Relaxed structures: Y3Si6N11

Biaxial strain was applied to Y3Si6N11 in the (001) plane. Positive strain is tensile. Indices refer to the conventional cell of the ordered crystal (P4bm). The atoms and the rest of the lattice relaxed, so that the only stress is the imposed one.

Y3Si6N11 (P4bm), -1% biaxial strain in the (001) plane, relaxed in PBEsol (Quantum ESPRESSO):
{"group": "P4bm", "cell": {"a": 9.79, "c": 4.864}, "sites": [["N", "2b", 0, 0.5, 0.0877], ["N", "4c", 0.1489, 0.6489, 0.6942], ["N", "8d", 0.0791, 0.7793, 0.1755], ["N", "8d", 0.0809, 0.1826, 0.6568], ["Si", "4c", 0.1196, 0.6196, 0.0439], ["Si", "8d", 0.079, 0.791, 0.5311], ["Y", "2a", 0, 0, 0.9718], ["Y", "4c", 0.1818, 0.3182, 0.9896]]}

Y3Si6N11 (P4bm), -0.5% biaxial strain in the (001) plane, relaxed in PBEsol (Quantum ESPRESSO):
{"group": "P4bm", "cell": {"a": 9.84, "c": 4.856}, "sites": [["N", "2b", 0, 0.5, 0.0831], ["N", "4c", 0.1507, 0.6507, 0.695], ["N", "8d", 0.0796, 0.7789, 0.1758], ["N", "8d", 0.08, 0.1822, 0.6571], ["Si", "4c", 0.1196, 0.6196, 0.0444], ["Si", "8d", 0.0796, 0.7916, 0.5317], ["Y", "2a", 0, 0, 0.9726], ["Y", "4c", 0.1823, 0.3177, 0.988]]}

Y3Si6N11 (P4bm), +0.5% biaxial strain in the (001) plane, relaxed in PBEsol (Quantum ESPRESSO):
{"group": "P4bm", "cell": {"a": 9.939, "c": 4.839}, "sites": [["N", "2b", 0, 0.5, 0.0753], ["N", "4c", 0.1537, 0.6537, 0.6965], ["N", "8d", 0.0785, 0.1814, 0.6574], ["N", "8d", 0.0803, 0.778, 0.1762], ["Si", "4c", 0.1193, 0.6193, 0.0453], ["Si", "8d", 0.0806, 0.7926, 0.5327], ["Y", "2a", 0, 0, 0.9738], ["Y", "4c", 0.1834, 0.3166, 0.9851]]}

Y3Si6N11 (P4bm), +1% biaxial strain in the (001) plane, relaxed in PBEsol (Quantum ESPRESSO):
{"group": "P4bm", "cell": {"a": 9.988, "c": 4.83}, "sites": [["N", "2b", 0, 0.5, 0.0718], ["N", "4c", 0.155, 0.655, 0.6972], ["N", "8d", 0.0778, 0.1809, 0.6576], ["N", "8d", 0.0806, 0.7775, 0.1764], ["Si", "4c", 0.1191, 0.6191, 0.0457], ["Si", "8d", 0.0809, 0.7931, 0.5333], ["Y", "2a", 0, 0, 0.9741], ["Y", "4c", 0.184, 0.316, 0.9838]]}

Y3Si6N11 (P4bm), +1% biaxial strain in the (001) plane, other dimensions held, relaxed in PBEsol (Quantum ESPRESSO):
{"group": "P4bm", "cell": {"a": 9.988, "c": 4.847}, "sites": [["N", "2b", 0, 0.5, 0.0707], ["N", "4c", 0.1553, 0.6553, 0.698], ["N", "8d", 0.0777, 0.1809, 0.6576], ["N", "8d", 0.0807, 0.7775, 0.1772], ["Si", "4c", 0.1192, 0.6192, 0.0457], ["Si", "8d", 0.0811, 0.7931, 0.5332], ["Y", "2a", 0, 0, 0.9737], ["Y", "4c", 0.184, 0.316, 0.9825]]}
